Relaxed structures: CsRbSnI6

One point defect at a time was put into CsRbSnI6: Rb vacancy; Cs-on-Rb antisite; Rb-on-Cs antisite. The perfect cell has 36 atoms. Its lattice was held, and the atoms relaxed.

A neutral Rb vacancy in CsRbSnI6 (F-43m), 36-atom cell, spin-polarized, relaxed in PBEsol (GPAW):
{"group": "P-43m", "cell": {"a": 11.511}, "sites": [["Cs", "1b", 0.5, 0.5, 0.5], ["Cs", "3d", 0, 0, 0.5], ["I", "12i", 0.0013, 0.2549, 0.7451], ["I", "12i", 0.2521, 0.2521, 0.4995], ["Rb", "3c", 0, 0.5, 0.5], ["Sn", "4e", 0.2494, 0.2494, 0.7506]]}

A neutral Cs-on-Rb antisite in CsRbSnI6 (F-43m), 36-atom cell, relaxed in PBEsol (GPAW):
{"group": "P-43m", "cell": {"a": 11.511}, "sites": [["Cs", "1a", 0, 0, 0], ["Cs", "1b", 0.5, 0.5, 0.5], ["Cs", "3d", 0, 0, 0.5], ["I", "12i", 0.0008, 0.2513, 0.7487], ["I", "12i", 0.2504, 0.2504, 0.5001], ["Rb", "3c", 0, 0.5, 0.5], ["Sn", "4e", 0.2504, 0.2504, 0.7496]]}

A neutral Rb-on-Cs antisite in CsRbSnI6 (F-43m), 36-atom cell, relaxed in PBEsol (GPAW):
{"group": "P-43m", "cell": {"a": 11.511}, "sites": [["Cs", "3d", 0, 0, 0.5], ["I", "12i", 0.0008, 0.2505, 0.7495], ["I", "12i", 0.2512, 0.2512, 0.5001], ["Rb", "1a", 0, 0, 0], ["Rb", "1b", 0.5, 0.5, 0.5], ["Rb", "3c", 0, 0.5, 0.5], ["Sn", "4e", 0.2504, 0.2504, 0.7496]]}
